Relaxed structures: SnGe2

In SnGe2, every Sn atom was replaced by Si or Pb. Each began in the structure of SnGe2, and the atoms and the lattice relaxed within its symmetry.

PbGe2 (P-3m1), held on the lattice of SnGe2, relaxed in PBEsol (Quantum ESPRESSO):
{"group": "P-3m1", "cell": {"a": 4.22, "c": 10.357}, "sites": [["Ge", "2d", "1/3", "2/3", 0.0328], ["Ge", "2d", "1/3", "2/3", 0.2655], ["Pb", "2c", 0, 0, 0.361]]}
